Crystal record: KNaYb2Se4 (P-6m2)

KNaYb2Se4 was derived from CsYbSe2 (P63/mmc) by replacing Cs by K, then replacing K by Na, then making a 1 + 1 superlattice of Na and K (0001) planes.

Method
The geometry is from HSE06 (VASP, 450 eV cutoff) under symmetry constraints. Values from r2SCAN (VASP) follow a separate relaxation.

Computing times, on virtual CPUs of a shared Intel Xeon server
Method | k-points | One run
HSE06 (VASP) | 4×4×1 | 2.5 min on 4 CPUs
r2SCAN (VASP) | 8×8×2 | 3.7 min on 1 CPU
r2SCAN-L (VASP) | 8×8×2 | 3 min on 1 CPU
revTPSS (VASP) | 8×8×2 | 18 min on 1 CPU
Hartree-Fock (VASP) | 5×5×1 | 2.7 min on 6 CPUs
One run is the wall time to compute the 8-atom cell from scratch, at fixed geometry with those k-points, plus any analysis of its bands, orbitals and charges, which differs between methods. Semilocal runs correct the energies, forces and stresses of HSE06 (VASP) for a coarse k-mesh, and a single run's time leaves them out.

HSE06: The 4f electrons are frozen in the core as in Yb3+, so there are no 4f levels or moments. r2SCAN: The 4f electrons are frozen in the core as in Yb3+, so there are no 4f levels or moments. The HSE06 k-mesh is coarse, which can put its gap about 0.05 eV off.

Properties
Property | Method and value
Band gap (eV) | HSE06 gives 2.81, r2SCAN gives 2.38
Formation energy (eV/atom) | r2SCAN gives −2.000
Volume per atom (Å³) | HSE06 gives 26.56, r2SCAN gives 26.49
Harmonic-mean electron mass (m_e) | HSE06 gives 0.499, r2SCAN gives 0.516

In HSE06 the valence edge is mainly Se p; the conduction edge is mainly Yb d. In ABINIT, PBEsol gives a band gap of 0.00 eV (while in VASP it gives 1.79 eV) and a formation energy of −1.441 eV/atom (while in VASP it gives −1.710 eV/atom). Hartree-Fock typically makes a semiconductor's gap 5.9 eV too wide. Hartree-Fock in the program VASP disagrees on the band gap, giving 8.68 eV. The machine-learned potential SevenNet-0 has no result, as it relaxes the crystal to another structure.

Structure
The crystal is hexagonal (P-6m2). Its primitive cell in POSCAR format:
KNaYb2Se4
1.0
4.0763 0 0
-2.0381 3.5302 0
0 0 14.7679
Se K Na Yb
4 1 1 2
Direct
0.3333 0.6667 0.6164
0.6667 0.3333 0.4056
0.6667 0.3333 0.0944
0.3333 0.6667 0.8836
0.3333 0.6667 0.25
0.6667 0.3333 0.75
0 0 0.9892
0 0 0.5108